Relaxed structures: Hf2GeSiO8

Biaxial strain was applied to Hf2GeSiO8 in the (001) plane. Positive strain is tensile. The atoms and the rest of the lattice relaxed, so that the only stress is the imposed one.

Hf2GeSiO8 (I-4), +0.5% biaxial strain in the (001) plane, relaxed in r2SCAN (VASP):
{"group": "I-4", "cell": {"a": 4.803, "c": 10.406}, "sites": [["Ge", "2a", 0, 0, 0], ["Hf", "2b", 0, 0, 0.5], ["Hf", "2c", 0, 0.5, 0.25], ["O", "8g", 0.1648, 0.2477, 0.6716], ["O", "8g", 0.1673, 0.7224, 0.0811], ["Si", "2d", 0, 0.5, 0.75]]}

Hf2GeSiO8 (I-4), +0.5% biaxial strain in the (001) plane, relaxed in PBEsol (VASP):
{"group": "I-4", "cell": {"a": 4.803, "c": 10.361}, "sites": [["Ge", "2a", 0, 0, 0], ["Hf", "2b", 0, 0, 0.5], ["Hf", "2c", 0, 0.5, 0.25], ["O", "8g", 0.166, 0.2465, 0.6706], ["O", "8g", 0.1685, 0.7227, 0.082], ["Si", "2d", 0, 0.5, 0.75]]}

Hf2GeSiO8 (I-4), +1% biaxial strain in the (001) plane, relaxed in r2SCAN (VASP):
{"group": "I-4", "cell": {"a": 4.827, "c": 10.363}, "sites": [["Ge", "2a", 0, 0, 0], ["Hf", "2b", 0, 0, 0.5], ["Hf", "2c", 0, 0.5, 0.25], ["O", "8g", 0.164, 0.2475, 0.6716], ["O", "8g", 0.1666, 0.7222, 0.081], ["Si", "2d", 0, 0.5, 0.75]]}

Hf2GeSiO8 (I-4), +1% biaxial strain in the (001) plane, relaxed in PBEsol (VASP):
{"group": "I-4", "cell": {"a": 4.827, "c": 10.319}, "sites": [["Ge", "2a", 0, 0, 0], ["Hf", "2b", 0, 0, 0.5], ["Hf", "2c", 0, 0.5, 0.25], ["O", "8g", 0.1652, 0.2464, 0.6706], ["O", "8g", 0.1679, 0.7225, 0.082], ["Si", "2d", 0, 0.5, 0.75]]}

Hf2GeSiO8 (I-4), +1.5% biaxial strain in the (001) plane, relaxed in r2SCAN (VASP):
{"group": "I-4", "cell": {"a": 4.851, "c": 10.32}, "sites": [["Ge", "2a", 0, 0, 0], ["Hf", "2b", 0, 0, 0.5], ["Hf", "2c", 0, 0.5, 0.25], ["O", "8g", 0.163, 0.2474, 0.6715], ["O", "8g", 0.1658, 0.722, 0.081], ["Si", "2d", 0, 0.5, 0.75]]}

Hf2GeSiO8 (I-4), +1.5% biaxial strain in the (001) plane, relaxed in PBEsol (VASP):
{"group": "I-4", "cell": {"a": 4.851, "c": 10.278}, "sites": [["Ge", "2a", 0, 0, 0], ["Hf", "2b", 0, 0, 0.5], ["Hf", "2c", 0, 0.5, 0.25], ["O", "8g", 0.1644, 0.2462, 0.6706], ["O", "8g", 0.1672, 0.7223, 0.0819], ["Si", "2d", 0, 0.5, 0.75]]}

Hf2GeSiO8 (I-4), +1.5% biaxial strain in the (001) plane, other dimensions held, relaxed in r2SCAN (VASP):
{"group": "I-4", "cell": {"a": 4.851, "c": 10.451}, "sites": [["Ge", "2a", 0, 0, 0], ["Hf", "2b", 0, 0, 0.5], ["Hf", "2c", 0, 0.5, 0.25], ["O", "8g", 0.164, 0.2475, 0.6723], ["O", "8g", 0.1666, 0.7219, 0.0803], ["Si", "2d", 0, 0.5, 0.75]]}

Hf2GeSiO8 (I-4), +1.5% biaxial strain in the (001) plane, other dimensions held, relaxed in PBEsol (VASP):
{"group": "I-4", "cell": {"a": 4.851, "c": 10.404}, "sites": [["Ge", "2a", 0, 0, 0], ["Hf", "2b", 0, 0, 0.5], ["Hf", "2c", 0, 0.5, 0.25], ["O", "8g", 0.1651, 0.2462, 0.6713], ["O", "8g", 0.1678, 0.7221, 0.0813], ["Si", "2d", 0, 0.5, 0.75]]}
